Relaxed structures: GeSi4

In GeSi4, one Si atom in 24 (site 2 of 4) was replaced by B, Al or P. All runs used one cell of 30 atoms, in which the atoms and the lattice relaxed.

GeSi4 (R-3m), relaxed in PBE (GPAW):
{"group": "R-3m", "cell": {"a": 3.91, "c": 47.863}, "sites": [["Ge", "6c", 0, 0, 0.026], ["Si", "6c", 0, 0, 0.1748], ["Si", "6c", 0, 0, 0.2243], ["Si", "6c", 0, 0, 0.3767], ["Si", "6c", 0, 0, 0.4261]]}

B substituting for Si (site 2 of 4) in GeSi4 (R-3m), 1 in 24, relaxed in PBE (GPAW):
30
Lattice="-5.801 -3.3492 -0.0032 5.8007 -3.3486 0.0016 1.9402 1.1202 15.818" pbc="T T T"
Ge -1.945 -3.356 1.276
Ge 1.945 -3.355 1.287
Ge 5.801 -3.335 1.289
Si -0.003 -4.442 2.156
Si -1.915 -1.13 2.156
Si 1.916 -1.126 2.158
Si 0.002 -4.229 4.526
Si -1.728 -1.233 4.526
Si 1.733 -1.232 4.527
Si 1.934 -5.58 5.132
Si 3.868 -2.232 5.133
B 0.002 -2.231 5.17
Si 0.003 -2.231 7.243
Si 1.938 -5.578 7.49
Si 3.872 -2.23 7.492
Si -1.892 -3.325 8.218
Si 1.897 -3.323 8.218
Si 0.004 -0.044 8.218
Si -1.918 -3.34 10.589
Si 1.926 -3.335 10.591
Si 0.008 -0.013 10.591
Si 0.004 -4.472 11.379
Si 3.864 -4.458 11.38
Si 1.947 -1.109 11.396
Si 0.006 -4.466 13.744
Si 3.869 -4.459 13.745
Si 1.943 -1.111 13.766
Ge 1.939 -5.57 14.621
Ge -0.002 -2.234 14.609
Ge 3.88 -2.234 14.623

Al substituting for Si (site 2 of 4) in GeSi4 (R-3m), 1 in 24, relaxed in PBE (GPAW):
30
Lattice="-5.8838 -3.397 -0.0023 5.8818 -3.3936 0.0012 1.966 1.1351 16.0079" pbc="T T T"
Ge -1.951 -3.39 1.242
Ge 1.949 -3.389 1.236
Ge 0 -0.012 1.236
Si 0.001 -4.547 2.085
Si 3.905 -4.514 2.086
Si 1.977 -1.122 2.086
Si -0.002 -4.59 4.446
Si 3.866 -4.495 4.447
Si 2.014 -1.101 4.448
Si -3.92 -2.263 5.216
Al 0 -2.263 5.229
Si 3.923 -2.261 5.218
Si -3.92 -2.264 7.609
Si 3.923 -2.261 7.611
Si 0.003 -2.262 7.681
Si -1.961 -3.395 8.402
Si 1.964 -3.395 8.404
Si 5.884 -3.39 8.405
Si -1.966 -3.398 10.778
Si 1.973 -3.4 10.779
Si 5.884 -3.379 10.781
Si 1.958 -1.133 11.543
Si 0.003 -4.518 11.554
Si -1.951 -1.133 11.554
Si 0.003 -4.521 13.923
Si -1.953 -1.132 13.923
Si 1.963 -1.13 13.909
Ge -3.918 -2.268 14.752
Ge 0.01 -2.258 14.763
Ge 3.921 -2.256 14.754

P substituting for Si (site 2 of 4) in GeSi4 (R-3m), 1 in 24, relaxed in PBE (GPAW):
30
Lattice="-5.8518 -3.3785 0.0127 5.8576 -3.3885 -0.0064 1.9246 1.1112 15.8848" pbc="T T T"
Ge 5.855 -3.381 1.247
Ge -1.959 -3.388 1.254
Ge 1.96 -3.391 1.253
Si 0 -4.495 2.086
Si -1.938 -1.138 2.086
Si 1.936 -1.139 2.076
Si -0.001 -4.513 4.443
Si -1.954 -1.129 4.443
Si 1.943 -1.135 4.431
Si -3.908 -2.259 5.23
P -0.005 -2.26 5.195
Si 3.896 -2.261 5.218
Si -0.017 -2.266 7.547
Si -3.917 -2.261 7.578
Si 3.889 -2.268 7.565
Si -1.968 -3.393 8.315
Si 1.938 -3.395 8.308
Si -0.016 -0.009 8.308
Si -1.961 -3.389 10.687
Si 1.925 -3.391 10.68
Si -0.019 -0.023 10.68
Si 3.883 -4.525 11.447
Si -0.017 -4.527 11.453
Si 1.936 -1.139 11.454
Si -0.015 -4.526 13.816
Si 3.885 -4.523 13.809
Si 1.936 -1.139 13.823
Ge -0.021 -2.269 14.643
Ge 3.891 -2.272 14.646
Ge 1.938 -5.647 14.652
